Relaxed structures: Ca2PtNiN

One point defect at a time was put into Ca2PtNiN: Ca vacancy; Ni vacancy; Ca-on-Pt antisite. The perfect cell has 30 atoms. Its lattice was held, and the atoms relaxed.

Ca2PtNiN (P4/mmm), relaxed in r2SCAN:
{"group": "P4/mmm", "cell": {"a": 4.969, "c": 3.502}, "sites": [["Ca", "2e", 0, 0.5, 0.5], ["N", "1b", 0, 0, 0.5], ["Ni", "1a", 0, 0, 0], ["Pt", "1c", 0.5, 0.5, 0]]}

Ca2PtNiN (P4/mmm), relaxed in r2SCAN+rVV10:
{"group": "P4/mmm", "cell": {"a": 4.942, "c": 3.494}, "sites": [["Ca", "2e", 0, 0.5, 0.5], ["N", "1b", 0, 0, 0.5], ["Ni", "1a", 0, 0, 0], ["Pt", "1c", 0.5, 0.5, 0]]}

A neutral Ca vacancy in Ca2PtNiN (P4/mmm), 30-atom cell, relaxed in r2SCAN:
{"group": "Fmmm", "cell": {"a": 9.939, "b": 9.939, "c": 21.012}, "sites": [["Ca", "4b", 0, 0, 0.5], ["Ca", "8e", 0.25, 0.25, 0], ["Ca", "8i", 0, 0, 0.1545], ["Ca", "8i", 0, 0, 0.3304], ["Ca", "16j", 0.25, 0.25, 0.1668], ["N", "8g", 0.2459, 0, 0.5], ["N", "16n", 0.2491, 0, 0.1661], ["Ni", "8d", 0.25, 0, 0.25], ["Ni", "16n", 0.2446, 0, 0.4177], ["Pt", "8c", 0, 0.25, 0.25], ["Pt", "16m", 0, 0.2365, 0.4136]]}

A neutral Ca vacancy in Ca2PtNiN (P4/mmm), 30-atom cell, relaxed in PBEsol:
{"group": "Fmmm", "cell": {"a": 9.85, "b": 9.85, "c": 20.908}, "sites": [["Ca", "4b", 0, 0, 0.5], ["Ca", "8e", 0.25, 0.25, 0], ["Ca", "8i", 0, 0, 0.1546], ["Ca", "8i", 0, 0, 0.33], ["Ca", "16j", 0.25, 0.25, 0.1668], ["N", "8g", 0.2462, 0, 0.5], ["N", "16n", 0.2493, 0, 0.1661], ["Ni", "8d", 0.25, 0, 0.25], ["Ni", "16n", 0.2438, 0, 0.4176], ["Pt", "8c", 0, 0.25, 0.25], ["Pt", "16m", 0, 0.2355, 0.4131]]}

A neutral Ca vacancy in Ca2PtNiN (P4/mmm), 30-atom cell, relaxed in r2SCAN+rVV10:
{"group": "Fmmm", "cell": {"a": 9.884, "b": 9.884, "c": 20.966}, "sites": [["Ca", "4b", 0, 0, 0.5], ["Ca", "8e", 0.25, 0.25, 0], ["Ca", "8i", 0, 0, 0.1554], ["Ca", "8i", 0, 0, 0.3311], ["Ca", "16j", 0.25, 0.25, 0.1667], ["N", "8g", 0.2473, 0, 0.5], ["N", "16n", 0.249, 0, 0.166], ["Ni", "8d", 0.25, 0, 0.25], ["Ni", "16n", 0.2458, 0, 0.4177], ["Pt", "8c", 0, 0.25, 0.25], ["Pt", "16m", 0, 0.2381, 0.4146]]}

A neutral Ni vacancy in Ca2PtNiN (P4/mmm), 30-atom cell, spin-polarized, relaxed in r2SCAN (doubtful):
{"group": "I4/mmm", "cell": {"a": 7.028, "c": 21.012}, "sites": [["Ca", "8f", 0.25, 0.25, 0.25], ["Ca", "16m", 0.2448, 0.2448, 0.083], ["N", "4e", 0, 0, 0.0871], ["N", "4e", 0, 0, 0.2524], ["N", "4e", 0, 0, 0.4178], ["Ni", "2b", 0, 0, 0.5], ["Ni", "4e", 0, 0, 0.1694], ["Ni", "4e", 0, 0, 0.3351], ["Pt", "4c", 0, 0.5, 0], ["Pt", "8g", 0, 0.5, 0.1665]]}

A neutral Ni vacancy in Ca2PtNiN (P4/mmm), 30-atom cell, spin-polarized, relaxed in PBEsol:
{"group": "I4/mmm", "cell": {"a": 6.965, "c": 20.908}, "sites": [["Ca", "8f", 0.25, 0.25, 0.25], ["Ca", "16m", 0.2444, 0.2444, 0.0829], ["N", "4e", 0, 0, 0.0872], ["N", "4e", 0, 0, 0.2531], ["N", "4e", 0, 0, 0.4175], ["Ni", "2b", 0, 0, 0.5], ["Ni", "4e", 0, 0, 0.1699], ["Ni", "4e", 0, 0, 0.3353], ["Pt", "4c", 0, 0.5, 0], ["Pt", "8g", 0, 0.5, 0.1668]]}

A neutral Ni vacancy in Ca2PtNiN (P4/mmm), 30-atom cell, spin-polarized, relaxed in r2SCAN+rVV10 (doubtful):
{"group": "I4/mmm", "cell": {"a": 6.989, "c": 20.966}, "sites": [["Ca", "8f", 0.25, 0.25, 0.25], ["Ca", "16m", 0.2449, 0.2449, 0.0828], ["N", "4e", 0, 0, 0.0866], ["N", "4e", 0, 0, 0.2521], ["N", "4e", 0, 0, 0.4177], ["Ni", "2b", 0, 0, 0.5], ["Ni", "4e", 0, 0, 0.1691], ["Ni", "4e", 0, 0, 0.3349], ["Pt", "4c", 0, 0.5, 0], ["Pt", "8g", 0, 0.5, 0.1665]]}

A neutral Ca-on-Pt antisite in Ca2PtNiN (P4/mmm), 30-atom cell, relaxed in r2SCAN:
{"group": "I4/mmm", "cell": {"a": 7.028, "c": 21.012}, "sites": [["Ca", "2a", 0, 0, 0], ["Ca", "8f", 0.25, 0.25, 0.25], ["Ca", "16m", 0.2326, 0.2326, 0.4105], ["N", "4d", 0, 0.5, 0.25], ["N", "8g", 0, 0.5, 0.0836], ["Ni", "4c", 0, 0.5, 0], ["Ni", "8g", 0, 0.5, 0.167], ["Pt", "2b", 0, 0, 0.5], ["Pt", "4e", 0, 0, 0.1516], ["Pt", "4e", 0, 0, 0.3248]]}

A neutral Ca-on-Pt antisite in Ca2PtNiN (P4/mmm), 30-atom cell, relaxed in PBEsol:
{"group": "I4/mmm", "cell": {"a": 6.965, "c": 20.908}, "sites": [["Ca", "2a", 0, 0, 0], ["Ca", "8f", 0.25, 0.25, 0.25], ["Ca", "16m", 0.2331, 0.2331, 0.4105], ["N", "4d", 0, 0.5, 0.25], ["N", "8g", 0, 0.5, 0.0836], ["Ni", "4c", 0, 0.5, 0], ["Ni", "8g", 0, 0.5, 0.167], ["Pt", "2b", 0, 0, 0.5], ["Pt", "4e", 0, 0, 0.1538], ["Pt", "4e", 0, 0, 0.3251]]}

A neutral Ca-on-Pt antisite in Ca2PtNiN (P4/mmm), 30-atom cell, relaxed in r2SCAN+rVV10:
{"group": "I4/mmm", "cell": {"a": 6.989, "c": 20.966}, "sites": [["Ca", "2a", 0, 0, 0], ["Ca", "8f", 0.25, 0.25, 0.25], ["Ca", "16m", 0.2329, 0.2329, 0.4104], ["N", "4d", 0, 0.5, 0.25], ["N", "8g", 0, 0.5, 0.0836], ["Ni", "4c", 0, 0.5, 0], ["Ni", "8g", 0, 0.5, 0.167], ["Pt", "2b", 0, 0, 0.5], ["Pt", "4e", 0, 0, 0.153], ["Pt", "4e", 0, 0, 0.3248]]}
